Relaxed structures: KRhSe2

A uniaxial stress strained KRhSe2 along [0001]. Positive strain is tensile. Indices refer to the conventional cell of the ordered crystal (R-3m). The atoms and the rest of the lattice relaxed, so that the only stress is the imposed one.

KRhSe2 (R-3m), relaxed in HSE06 (VASP):
{"group": "R-3m", "cell": {"a": 3.828, "c": 21.503}, "sites": [["K", "3a", 0, 0, 0], ["Rh", "3b", 0, 0, 0.5], ["Se", "6c", 0, 0, 0.2228]]}

KRhSe2 (R-3m), -2% uniaxial strain along [0001], relaxed in HSE06 (VASP):
{"group": "R-3m", "cell": {"a": 3.844, "c": 21.071}, "sites": [["K", "3a", 0, 0, 0], ["Rh", "3b", 0, 0, 0.5], ["Se", "6c", 0, 0, 0.2232]]}

KRhSe2 (R-3m), -2% uniaxial strain along [0001], relaxed in PBEsol (VASP):
{"group": "R-3m", "cell": {"a": 3.863, "c": 20.465}, "sites": [["K", "3a", 0, 0, 0], ["Rh", "3b", 0, 0, 0.5], ["Se", "6c", 0, 0, 0.2229]]}

KRhSe2 (R-3m), -2% uniaxial strain along [0001], relaxed in r2SCAN (VASP):
{"group": "R-3m", "cell": {"a": 3.871, "c": 20.914}, "sites": [["K", "3a", 0, 0, 0], ["Rh", "3b", 0, 0, 0.5], ["Se", "6c", 0, 0, 0.2239]]}

KRhSe2 (R-3m), -1% uniaxial strain along [0001], relaxed in HSE06 (VASP):
{"group": "R-3m", "cell": {"a": 3.836, "c": 21.286}, "sites": [["K", "3a", 0, 0, 0], ["Rh", "3b", 0, 0, 0.5], ["Se", "6c", 0, 0, 0.223]]}

KRhSe2 (R-3m), -1% uniaxial strain along [0001], relaxed in PBEsol (VASP):
{"group": "R-3m", "cell": {"a": 3.855, "c": 20.673}, "sites": [["K", "3a", 0, 0, 0], ["Rh", "3b", 0, 0, 0.5], ["Se", "6c", 0, 0, 0.2227]]}

KRhSe2 (R-3m), -1% uniaxial strain along [0001], relaxed in r2SCAN (VASP):
{"group": "R-3m", "cell": {"a": 3.862, "c": 21.128}, "sites": [["K", "3a", 0, 0, 0], ["Rh", "3b", 0, 0, 0.5], ["Se", "6c", 0, 0, 0.2238]]}

KRhSe2 (R-3m), +1% uniaxial strain along [0001], relaxed in HSE06 (VASP):
{"group": "R-3m", "cell": {"a": 3.821, "c": 21.716}, "sites": [["K", "3a", 0, 0, 0], ["Rh", "3b", 0, 0, 0.5], ["Se", "6c", 0, 0, 0.2226]]}

KRhSe2 (R-3m), +1% uniaxial strain along [0001], relaxed in PBEsol (VASP):
{"group": "R-3m", "cell": {"a": 3.838, "c": 21.091}, "sites": [["K", "3a", 0, 0, 0], ["Rh", "3b", 0, 0, 0.5], ["Se", "6c", 0, 0, 0.2224]]}

KRhSe2 (R-3m), +1% uniaxial strain along [0001], relaxed in r2SCAN (VASP):
{"group": "R-3m", "cell": {"a": 3.846, "c": 21.554}, "sites": [["K", "3a", 0, 0, 0], ["Rh", "3b", 0, 0, 0.5], ["Se", "6c", 0, 0, 0.2234]]}

KRhSe2 (R-3m), +2% uniaxial strain along [0001], relaxed in HSE06 (VASP):
{"group": "R-3m", "cell": {"a": 3.814, "c": 21.931}, "sites": [["K", "3a", 0, 0, 0], ["Rh", "3b", 0, 0, 0.5], ["Se", "6c", 0, 0, 0.2224]]}

KRhSe2 (R-3m), +2% uniaxial strain along [0001], relaxed in PBEsol (VASP):
{"group": "R-3m", "cell": {"a": 3.83, "c": 21.3}, "sites": [["K", "3a", 0, 0, 0], ["Rh", "3b", 0, 0, 0.5], ["Se", "6c", 0, 0, 0.2222]]}

KRhSe2 (R-3m), +2% uniaxial strain along [0001], relaxed in r2SCAN (VASP):
{"group": "R-3m", "cell": {"a": 3.838, "c": 21.768}, "sites": [["K", "3a", 0, 0, 0], ["Rh", "3b", 0, 0, 0.5], ["Se", "6c", 0, 0, 0.2232]]}

KRhSe2 (R-3m), +2% uniaxial strain along [0001], other dimensions held, relaxed in HSE06 (VASP):
{"group": "R-3m", "cell": {"a": 3.828, "c": 21.931}, "sites": [["K", "3a", 0, 0, 0], ["Rh", "3b", 0, 0, 0.5], ["Se", "6c", 0, 0, 0.2222]]}

KRhSe2 (R-3m), +2% uniaxial strain along [0001], other dimensions held, relaxed in PBEsol (VASP):
{"group": "R-3m", "cell": {"a": 3.846, "c": 21.3}, "sites": [["K", "3a", 0, 0, 0], ["Rh", "3b", 0, 0, 0.5], ["Se", "6c", 0, 0, 0.2219]]}

KRhSe2 (R-3m), +2% uniaxial strain along [0001], other dimensions held, relaxed in r2SCAN (VASP):
{"group": "R-3m", "cell": {"a": 3.854, "c": 21.768}, "sites": [["K", "3a", 0, 0, 0], ["Rh", "3b", 0, 0, 0.5], ["Se", "6c", 0, 0, 0.223]]}
